Crystal record: NbMoAs4 (Cm)

The starting structure is that of NbAs2 (C2/m), with 1/2 of the Nb replaced by Mo in one ordered arrangement.

Method
VASP relaxed the cell in r2SCAN, with PBE PAW potentials (As, Nb_sv, Mo_sv), a 450 eV cutoff, Gaussian smearing of 0.1 eV. A copy was also relaxed with PBE (VASP) and the machine-learned potential PET-MAD-S 1.6.

Computing times, on virtual CPUs of a shared server
Method | k-points | One run
r2SCAN (VASP) | 12×12×6 | not given
r2SCAN (GPAW) | 12×12×6 | 7.6 min on 8 CPUs
PBE (VASP) | 12×12×6 | not given
SCAN (VASP) | 12×12×6 | not given
PET-MAD-S 1.6 | n/a | under 1 s on 1 CPU
One run is the wall time to compute the 6-atom cell from scratch, at fixed geometry with those k-points, plus any analysis of its bands, orbitals and charges, which differs between methods.

The density of states is a broadened average over interpolated bands, and can be 20% or more from the value at the Fermi level itself.

Structure
The crystal is monoclinic (Cm). Its primitive cell in fractional coordinates:
a, b, c = 4.907, 4.907, 7.775 Å; α, β, γ = 117.22°, 117.22°, 40.25°
As 0.8582 0.8582 0.4736
As 0.1479 0.1479 0.5359
As 0.5939 0.5939 0.8917
As 0.4012 0.4012 0.1009
Nb 0.1554 0.1554 0.1976
Mo 0.8434 0.8434 0.8003

Stability
At 0 K, PET-MAD-S 1.6 finds no imaginary vibration in a supercell of 48 atoms.

Properties
Property | r2SCAN | PBE | PET-MAD-S 1.6
Formation energy (eV/atom) | −0.430 | −0.379 | −0.442
Volume per atom (Å³) | 17.61 | 17.81 | 17.79
Bulk modulus (GPa) | n/a | n/a | 119
Density of states at E_F (states/eV per atom) | 0.46 | 0.49 | n/a

It has no band gap in r2SCAN, and the states at the Fermi level are mainly Mo d and Nb d.